Relaxed structures: Hf3TiAl8

In Hf3TiAl8, one Ti atom in 4 was replaced by Sc, Zr or Nb. All runs used one cell of 48 atoms, in which the atoms and the lattice relaxed.

Hf3TiAl8 (R3m), relaxed in HISS:
{"group": "R3m", "cell": {"a": 5.218, "c": 25.553}, "sites": [["Al", "3a", 0, 0, 0.1868], ["Al", "3a", 0, 0, 0.687], ["Al", "9b", 0.0007, 0.5003, 0.9374], ["Al", "9b", 0.1667, 0.3335, 0.7696], ["Hf", "3a", 0, 0, 0.0003], ["Hf", "3a", 0, 0, 0.4982], ["Hf", "3a", 0, 0, 0.8741], ["Ti", "3a", 0, 0, 0.3745]]}

Sc substituting for Ti in Hf3TiAl8 (R3m), 1 in 4, relaxed in r2SCAN:
{"group": "R3m", "cell": {"a": 10.474, "c": 25.649}, "sites": [["Al", "3a", 0, 0, 0.313], ["Al", "3a", 0, 0, 0.8135], ["Al", "9b", 0.0004, 0.5002, 0.8132], ["Al", "9b", 0.0832, 0.1664, 0.2302], ["Al", "9b", 0.0836, 0.1673, 0.7299], ["Al", "9b", 0.166, 0.083, 0.8969], ["Al", "9b", 0.1669, 0.0834, 0.396], ["Al", "9b", 0.1675, 0.335, 0.6464], ["Al", "18c", 0.0004, 0.2499, 0.0628], ["Al", "18c", 0.082, 0.4152, 0.2301], ["Hf", "3a", 0, 0, 0.1258], ["Hf", "3a", 0, 0, 0.4998], ["Hf", "3a", 0, 0, 0.9999], ["Hf", "9b", 0.0002, 0.5001, 0.5015], ["Hf", "9b", 0.0004, 0.5002, 0.1257], ["Hf", "9b", 0.0042, 0.5021, 0.0004], ["Sc", "3a", 0, 0, 0.6256], ["Ti", "9b", 0.167, 0.3339, 0.959]]}

Sc substituting for Ti in Hf3TiAl8 (R3m), 1 in 4, relaxed in PBEsol:
{"group": "R3m", "cell": {"a": 10.441, "c": 25.569}, "sites": [["Al", "3a", 0, 0, 0.313], ["Al", "3a", 0, 0, 0.8135], ["Al", "9b", 0.0004, 0.5002, 0.8132], ["Al", "9b", 0.0832, 0.1664, 0.2302], ["Al", "9b", 0.0836, 0.1673, 0.7299], ["Al", "9b", 0.166, 0.083, 0.897], ["Al", "9b", 0.1669, 0.0835, 0.396], ["Al", "9b", 0.1675, 0.335, 0.6465], ["Al", "18c", 0.0004, 0.2499, 0.0627], ["Al", "18c", 0.082, 0.4152, 0.2301], ["Hf", "3a", 0, 0, 0.1258], ["Hf", "3a", 0, 0, 0.4998], ["Hf", "3a", 0, 0, 0.9999], ["Hf", "9b", 0.0002, 0.5001, 0.5014], ["Hf", "9b", 0.0005, 0.5002, 0.1257], ["Hf", "9b", 0.004, 0.502, 0.0004], ["Sc", "3a", 0, 0, 0.6256], ["Ti", "9b", 0.167, 0.3339, 0.959]]}

Sc substituting for Ti in Hf3TiAl8 (R3m), 1 in 4, relaxed in HSE06:
{"group": "R3m", "cell": {"a": 10.49, "c": 25.685}, "sites": [["Al", "3a", 0, 0, 0.313], ["Al", "3a", 0, 0, 0.8135], ["Al", "9b", 0.0004, 0.5002, 0.8132], ["Al", "9b", 0.0832, 0.1663, 0.2302], ["Al", "9b", 0.0836, 0.1672, 0.7299], ["Al", "9b", 0.166, 0.083, 0.897], ["Al", "9b", 0.1669, 0.0834, 0.3959], ["Al", "9b", 0.1675, 0.3349, 0.6464], ["Al", "18c", 0.0005, 0.2499, 0.0627], ["Al", "18c", 0.082, 0.4152, 0.2301], ["Hf", "3a", 0, 0, 0.1259], ["Hf", "3a", 0, 0, 0.4998], ["Hf", "3a", 0, 0, 0.9998], ["Hf", "9b", 0.0002, 0.5001, 0.5017], ["Hf", "9b", 0.0005, 0.5003, 0.1258], ["Hf", "9b", 0.0046, 0.5023, 0.0003], ["Sc", "3a", 0, 0, 0.6256], ["Ti", "9b", 0.167, 0.3341, 0.9589]]}

Sc substituting for Ti in Hf3TiAl8 (R3m), 1 in 4, relaxed in HISS:
{"group": "R3m", "cell": {"a": 10.463, "c": 25.617}, "sites": [["Al", "3a", 0, 0, 0.3135], ["Al", "3a", 0, 0, 0.813], ["Al", "9b", 0.0004, 0.5002, 0.3132], ["Al", "9b", 0.0832, 0.1663, 0.7302], ["Al", "9b", 0.0836, 0.1672, 0.2299], ["Al", "9b", 0.166, 0.083, 0.397], ["Al", "9b", 0.1669, 0.0834, 0.8959], ["Al", "9b", 0.1675, 0.335, 0.1464], ["Al", "18c", 0.0005, 0.2499, 0.5627], ["Al", "18c", 0.082, 0.4152, 0.7301], ["Hf", "3a", 0, 0, 0.4997], ["Hf", "3a", 0, 0, 0.6259], ["Hf", "3a", 0, 0, 0.9998], ["Hf", "9b", 0.0001, 0.5001, 0.0017], ["Hf", "9b", 0.0005, 0.5003, 0.6258], ["Hf", "9b", 0.0048, 0.5024, 0.5002], ["Sc", "3a", 0, 0, 0.1256], ["Ti", "9b", 0.167, 0.3341, 0.4589]]}

Zr substituting for Ti in Hf3TiAl8 (R3m), 1 in 4, relaxed in r2SCAN:
{"group": "R3m", "cell": {"a": 10.471, "c": 25.648}, "sites": [["Al", "3a", 0, 0, 0.313], ["Al", "3a", 0, 0, 0.8134], ["Al", "9b", 0.0003, 0.5002, 0.8132], ["Al", "9b", 0.0832, 0.1664, 0.2302], ["Al", "9b", 0.0836, 0.1672, 0.7299], ["Al", "9b", 0.1663, 0.0831, 0.897], ["Al", "9b", 0.1669, 0.0835, 0.396], ["Al", "9b", 0.1675, 0.3349, 0.6464], ["Al", "18c", 0.0004, 0.25, 0.0628], ["Al", "18c", 0.0821, 0.4153, 0.2301], ["Hf", "3a", 0, 0, 0.1258], ["Hf", "3a", 0, 0, 0.5004], ["Hf", "3a", 0, 0, 0], ["Hf", "9b", 0.0003, 0.5001, 0.1258], ["Hf", "9b", 0.0028, 0.5014, 0.0002], ["Hf", "9b", 0.1667, 0.3334, 0.8348], ["Ti", "9b", 0.1669, 0.3337, 0.9589], ["Zr", "3a", 0, 0, 0.6256]]}

Zr substituting for Ti in Hf3TiAl8 (R3m), 1 in 4, relaxed in PBEsol:
{"group": "R3m", "cell": {"a": 10.438, "c": 25.567}, "sites": [["Al", "3a", 0, 0, 0.313], ["Al", "3a", 0, 0, 0.8134], ["Al", "9b", 0.0003, 0.5002, 0.8132], ["Al", "9b", 0.0832, 0.1665, 0.2303], ["Al", "9b", 0.0836, 0.1672, 0.7298], ["Al", "9b", 0.1663, 0.0831, 0.897], ["Al", "9b", 0.167, 0.0835, 0.396], ["Al", "9b", 0.1674, 0.3348, 0.6464], ["Al", "18c", 0.0004, 0.25, 0.0627], ["Al", "18c", 0.0821, 0.4153, 0.2301], ["Hf", "3a", 0, 0, 0], ["Hf", "3a", 0, 0, 0.1258], ["Hf", "3a", 0, 0, 0.5004], ["Hf", "9b", 0.0003, 0.5001, 0.1258], ["Hf", "9b", 0.0027, 0.5013, 0.0003], ["Hf", "9b", 0.1667, 0.3334, 0.8348], ["Ti", "9b", 0.1669, 0.3337, 0.9589], ["Zr", "3a", 0, 0, 0.6256]]}

Zr substituting for Ti in Hf3TiAl8 (R3m), 1 in 4, relaxed in HSE06:
{"group": "R3m", "cell": {"a": 10.485, "c": 25.681}, "sites": [["Al", "3a", 0, 0, 0.313], ["Al", "3a", 0, 0, 0.8134], ["Al", "9b", 0.0003, 0.5001, 0.8132], ["Al", "9b", 0.0832, 0.1664, 0.2303], ["Al", "9b", 0.0835, 0.1671, 0.7298], ["Al", "9b", 0.1663, 0.0832, 0.897], ["Al", "9b", 0.167, 0.0835, 0.396], ["Al", "9b", 0.1674, 0.3348, 0.6464], ["Al", "18c", 0.0005, 0.25, 0.0627], ["Al", "18c", 0.0821, 0.4154, 0.2301], ["Hf", "3a", 0, 0, 0.1259], ["Hf", "3a", 0, 0, 0.5004], ["Hf", "3a", 0, 0, 0.9998], ["Hf", "9b", 0.0003, 0.5001, 0.1258], ["Hf", "9b", 0.0031, 0.5015, 0.0001], ["Hf", "9b", 0.1667, 0.3334, 0.835], ["Ti", "9b", 0.1669, 0.3338, 0.9589], ["Zr", "3a", 0, 0, 0.6255]]}

Zr substituting for Ti in Hf3TiAl8 (R3m), 1 in 4, relaxed in HISS:
{"group": "R3m", "cell": {"a": 10.458, "c": 25.614}, "sites": [["Al", "3a", 0, 0, 0.3134], ["Al", "3a", 0, 0, 0.813], ["Al", "9b", 0.0003, 0.5001, 0.3132], ["Al", "9b", 0.0832, 0.1664, 0.7302], ["Al", "9b", 0.0836, 0.1671, 0.2299], ["Al", "9b", 0.1663, 0.0832, 0.397], ["Al", "9b", 0.167, 0.0835, 0.896], ["Al", "9b", 0.1674, 0.3348, 0.1464], ["Al", "18c", 0.0005, 0.25, 0.5627], ["Al", "18c", 0.0821, 0.4154, 0.7301], ["Hf", "3a", 0, 0, 0.0004], ["Hf", "3a", 0, 0, 0.4998], ["Hf", "3a", 0, 0, 0.6259], ["Hf", "9b", 0.0003, 0.5001, 0.6258], ["Hf", "9b", 0.0033, 0.5016, 0.5], ["Hf", "9b", 0.1667, 0.3334, 0.3351], ["Ti", "9b", 0.1669, 0.3338, 0.4589], ["Zr", "3a", 0, 0, 0.1255]]}

Nb substituting for Ti in Hf3TiAl8 (R3m), 1 in 4, relaxed in r2SCAN:
{"group": "R3m", "cell": {"a": 10.447, "c": 25.592}, "sites": [["Al", "3a", 0, 0, 0.1868], ["Al", "3a", 0, 0, 0.687], ["Al", "9b", 0, 0.5, 0.1867], ["Al", "9b", 0.0005, 0.5003, 0.687], ["Al", "9b", 0.0833, 0.1666, 0.103], ["Al", "9b", 0.0835, 0.167, 0.604], ["Al", "9b", 0.1666, 0.0833, 0.2705], ["Al", "9b", 0.1669, 0.0834, 0.7696], ["Al", "18c", 0.0001, 0.2504, 0.4364], ["Al", "18c", 0.0834, 0.4165, 0.604], ["Hf", "3a", 0, 0, 0.4979], ["Hf", "3a", 0, 0, 0.8742], ["Hf", "3a", 0, 0, 0], ["Hf", "9b", 0.0001, 0.5001, 0.8742], ["Hf", "9b", 0.0002, 0.5001, 0.4985], ["Hf", "9b", 0.0015, 0.5007, 0.0002], ["Nb", "3a", 0, 0, 0.3745], ["Ti", "9b", 0.1668, 0.3336, 0.7079]]}

Nb substituting for Ti in Hf3TiAl8 (R3m), 1 in 4, relaxed in PBEsol:
{"group": "R3m", "cell": {"a": 10.414, "c": 25.512}, "sites": [["Al", "3a", 0, 0, 0.1868], ["Al", "3a", 0, 0, 0.687], ["Al", "9b", 0.0001, 0.5, 0.1867], ["Al", "9b", 0.0004, 0.5002, 0.687], ["Al", "9b", 0.0833, 0.1666, 0.1029], ["Al", "9b", 0.0835, 0.167, 0.604], ["Al", "9b", 0.1665, 0.0833, 0.2706], ["Al", "9b", 0.1669, 0.0835, 0.7696], ["Al", "18c", 0.0001, 0.2504, 0.4364], ["Al", "18c", 0.0834, 0.4165, 0.6041], ["Hf", "3a", 0, 0, 0.4979], ["Hf", "3a", 0, 0, 0.8742], ["Hf", "3a", 0, 0, 0.9999], ["Hf", "9b", 0.0001, 0.5001, 0.4986], ["Hf", "9b", 0.0002, 0.5001, 0.8741], ["Hf", "9b", 0.0015, 0.5008, 0.0002], ["Nb", "3a", 0, 0, 0.3745], ["Ti", "9b", 0.1668, 0.3336, 0.7079]]}

Nb substituting for Ti in Hf3TiAl8 (R3m), 1 in 4, relaxed in HSE06:
{"group": "R3m", "cell": {"a": 10.461, "c": 25.626}, "sites": [["Al", "3a", 0, 0, 0.187], ["Al", "3a", 0, 0, 0.6868], ["Al", "9b", 0, 0.5, 0.6867], ["Al", "9b", 0.0005, 0.5003, 0.187], ["Al", "9b", 0.0833, 0.1667, 0.6029], ["Al", "9b", 0.0835, 0.1671, 0.1041], ["Al", "9b", 0.1665, 0.0832, 0.7706], ["Al", "9b", 0.1669, 0.0834, 0.2696], ["Al", "18c", 0, 0.2504, 0.9364], ["Al", "18c", 0.0834, 0.4165, 0.1041], ["Hf", "3a", 0, 0, 0.3742], ["Hf", "3a", 0, 0, 0.5001], ["Hf", "3a", 0, 0, 0.9976], ["Hf", "9b", 0.0001, 0.5001, 0.3741], ["Hf", "9b", 0.0002, 0.5001, 0.9983], ["Hf", "9b", 0.0015, 0.5007, 0.5003], ["Nb", "3a", 0, 0, 0.8746], ["Ti", "9b", 0.1668, 0.3336, 0.2079]]}

Nb substituting for Ti in Hf3TiAl8 (R3m), 1 in 4, relaxed in HISS:
{"group": "R3m", "cell": {"a": 10.434, "c": 25.557}, "sites": [["Al", "3a", 0, 0, 0.313], ["Al", "3a", 0, 0, 0.8132], ["Al", "9b", 0, 0.5, 0.8133], ["Al", "9b", 0.0833, 0.1665, 0.7295], ["Al", "9b", 0.0834, 0.1668, 0.2304], ["Al", "9b", 0.1667, 0.0834, 0.8971], ["Al", "9b", 0.167, 0.3339, 0.6464], ["Al", "9b", 0.1671, 0.0835, 0.396], ["Al", "18c", 0, 0.2505, 0.5636], ["Al", "18c", 0.0003, 0.2501, 0.0626], ["Hf", "3a", 0, 0, 0.1259], ["Hf", "3a", 0, 0, 0.5024], ["Hf", "3a", 0, 0, 0.9998], ["Hf", "9b", 0.1667, 0.3335, 0.4592], ["Hf", "9b", 0.1668, 0.3335, 0.8351], ["Hf", "9b", 0.1674, 0.3348, 0.3329], ["Nb", "3a", 0, 0, 0.6254], ["Ti", "9b", 0.0003, 0.5001, 0.6254]]}
